Mg6S3OSe2 (P1)

Mg6S3OSe2 was built from Mg3S2Se (Cc) by replacing 25% of the S by O in an ordered pattern.

How was it computed?
We optimised the atoms and lattice with plane-wave HSE06 in our DFT code. We then ran mBJ (VASP) on the result. For comparison we relaxed it with r2SCAN (our DFT code) and the machine-learned potential SevenNet-l3i5.

Computing times, on virtual CPUs of a shared AMD EPYC server
Method | k-points | One run
HSE06 (our DFT code) | 3×3×3 | 85 s on 2 CPUs
r2SCAN (our DFT code) | 5×5×4 | 3.5 min on 1 CPU
mBJ (VASP) | 5×5×4 | not given
HSE06+BSE (VASP) | 5×5×5 | not given
SevenNet-l3i5 | n/a | under 1 s on 1 CPU
One run is the wall time to compute the 12-atom cell from scratch, at fixed geometry with those k-points, plus any analysis of its bands, orbitals and charges, which differs between methods. Semilocal runs correct the energies, forces and stresses of HSE06 (our DFT code) for a coarse k-mesh, and a single run's time leaves them out. The time of a method with +BSE in its name includes its semilocal bands and screening, but not the run whose gap it borrows.

The formation energy's elemental references include the S8 molecule. The HSE06 k-mesh is coarse, which can put its gap about 0.05 eV off.

Where are the atoms?
Triclinic, P1 (No. 1), with a = 6.760 Å, b = 6.768 Å, c = 6.829 Å, α = 60.3°, β = 80.9°, γ = 71.4°
Mg (0.995, 0.078, 0.838), (0.487, 0.880, 0.212), (0.481, 0.309, 0.515), (0.053, 0.756, 0.486), (0.984, 0.426, 0.176), (0.473, 0.622, 0.773)
O (0.372, 0.641, 0.496)
S (0.865, 0.127, 0.504), (0.869, 0.797, 0.182), (0.373, 0.969, 0.839)
Se (0.870, 0.481, 0.813), (0.378, 0.304, 0.166)

What is known of its stability?
At 0 K, HSE06 finds no imaginary vibration at the zone centre. Its HSE06 energy of mixing from Mg3S2Se and Mg3O2Se in the Cc structure is +31 meV/atom.

What does the calculation predict?
Band gap (eV): HSE06 gives 3.19, r2SCAN gives 2.82, mBJ gives 3.71
Formation energy (eV/atom): HSE06 gives −1.637, r2SCAN gives −1.727, SevenNet-l3i5 gives −1.494
Volume per atom (Å³): HSE06 gives 21.44, r2SCAN gives 21.44, SevenNet-l3i5 gives 21.85
Bulk modulus (GPa): SevenNet-l3i5 gives 55
Harmonic-mean electron mass (m_e): r2SCAN gives 0.271, mBJ gives 0.338
Harmonic-mean hole mass (m_e): r2SCAN gives 1.07, mBJ gives 1.29

In HSE06 the gap is indirect. Excitons were added by the Bethe-Salpeter equation (HSE06+BSE, in VASP), on r2SCAN bands moved rigidly to the gap of HSE06. The equation's k-mesh and limited bands can put its refractive index 5% off, or 10% near the absorption edge. HSE06's gap is often 1 to 3 eV too narrow in a wide-gap crystal, and about 1 eV in a thin film, which puts the excitons too low by as much, and an index up to 15% too high. In HSE06+BSE, the mean refractive index at 589 nm is 2.29.